Relaxed structures: MgAgCl3

Films of MgAgCl3 were cut with (001), (010) or (110) faces. Each has the bulk's composition, and bare surfaces. Indices refer to the conventional cell of the ordered crystal (P21/m). The in-plane lattice was held at the bulk's, and all atoms relaxed.

MgAgCl3 (P21/m), relaxed in PBEsol:
{"group": "P2_1/m", "cell": {"a": 7.065, "b": 3.712, "c": 8.918, "beta": 96.22}, "sites": [["Ag", "2e", 0.1577, 0.75, 0.3756], ["Cl", "2e", 0.0938, 0.75, 0.669], ["Cl", "2e", 0.2931, 0.25, 0.9964], ["Cl", "2e", 0.488, 0.75, 0.3231], ["Mg", "2e", 0.4002, 0.75, 0.8333]]}

The (001) surface of MgAgCl3 (P21/m), 17.7 Å film, relaxed in PBEsol:
20
Lattice="7.0675 0 0 0 3.7117 0 0 0 28.4444" pbc="T T F"
Cl 2.93 0.928 6.96
Cl 6.968 2.784 7.015
Ag 5.334 0.928 7.376
Mg 1.949 2.784 8.317
Cl 4.051 2.784 9.809
Cl 1.138 0.928 9.855
Mg 3.167 0.928 11.293
Cl 5.206 0.928 12.708
Cl 2.261 2.784 12.699
Ag 6.939 2.784 13.177
Ag 4.376 0.928 15.267
Cl 1.987 0.928 15.745
Cl 6.109 2.784 15.736
Mg 1.08 2.784 17.151
Cl 0.197 0.928 18.636
Cl 3.109 2.784 18.589
Mg 2.299 0.928 20.128
Ag 5.982 2.784 21.068
Cl 4.347 0.928 21.43
Cl 1.318 2.784 21.485

The (010) surface of MgAgCl3 (P21/m), 13.0 Å film, relaxed in PBEsol:
35
Lattice="8.9164 -0.0094 0 -0.7543 7.0271 0 0 0 24.1384" pbc="T T F"
Cl 2.216 6.05 6.111
Cl 5.87 3.789 6.382
Cl 0.039 2.127 6.608
Mg 1.21 4.142 6.961
Ag 5.149 5.836 7.215
Ag 2.414 0.761 7.849
Cl 5.604 0.923 8.201
Mg 7.138 2.886 8.237
Cl -0.423 5.051 8.462
Cl 2.676 3.203 8.576
Ag 4.923 6.1 10.045
Cl 2.227 6.396 10.069
Cl 8.602 2.076 10.199
Cl 5.724 3.774 10.191
Mg 1.099 4.173 10.294
Cl 5.868 0.682 12.069
Ag 3.144 0.949 12.069
Mg 7.083 2.871 12.069
Cl 2.586 3.361 12.069
Cl -0.425 4.992 12.069
Mg 1.099 4.173 13.844
Cl 8.602 2.076 13.939
Cl 5.724 3.774 13.948
Ag 4.923 6.1 14.093
Cl 2.227 6.396 14.069
Cl 2.676 3.203 15.562
Cl -0.423 5.051 15.677
Cl 5.604 0.923 15.937
Mg 7.138 2.886 15.901
Ag 2.414 0.761 16.289
Ag 5.149 5.836 16.924
Mg 1.21 4.142 17.177
Cl 0.039 2.127 17.531
Cl 5.87 3.789 17.756
Cl 2.216 6.05 18.027

The (110) surface of MgAgCl3 (P21/m), 13.1 Å film, relaxed in PBEsol:
40
Lattice="8.9164 -0.0083 0 -0.7543 7.9472 0 0 0 25.8489" pbc="T T F"
Cl 8.292 5.665 6.663
Cl 2.821 0.021 7.095
Cl 2.678 4.633 7.73
Ag 2.662 2.276 7.856
Cl 6.249 2.266 8.172
Mg 7.002 4.482 8.151
Mg 0.985 6.207 8.449
Ag 4.715 0.211 8.791
Cl 5.56 6.1 9.107
Cl 0.292 0.045 9.773
Cl -0.279 4.574 9.923
Cl 2.476 6.715 10.541
Cl 3.127 2.172 10.584
Ag 5.872 2.016 10.685
Mg 7.113 6.276 11.032
Ag 3.459 4.576 11.282
Mg 1.794 0.424 11.741
Cl 5.991 4.244 11.982
Cl 6.4 0.022 12.101
Cl 0.272 2.073 12.882
Cl -0.28 6.593 12.967
Cl 3.262 0.688 13.748
Cl 2.918 4.413 13.867
Mg 7.869 0.286 14.108
Ag 5.45 4.081 14.567
Mg 1.795 2.382 14.817
Ag 3.037 6.641 15.164
Cl 6.432 1.943 15.308
Cl 5.781 6.485 15.265
Cl 0.271 4.091 15.926
Cl 0.454 0.673 16.076
Cl 3.349 2.558 16.742
Ag 4.948 0.499 17.058
Mg 7.923 2.45 17.4
Mg 1.906 4.175 17.697
Cl 2.659 6.392 17.677
Ag 6.246 6.381 17.993
Cl 6.231 4.024 18.119
Cl 6.842 0.689 18.754
Cl 0.616 2.992 19.186
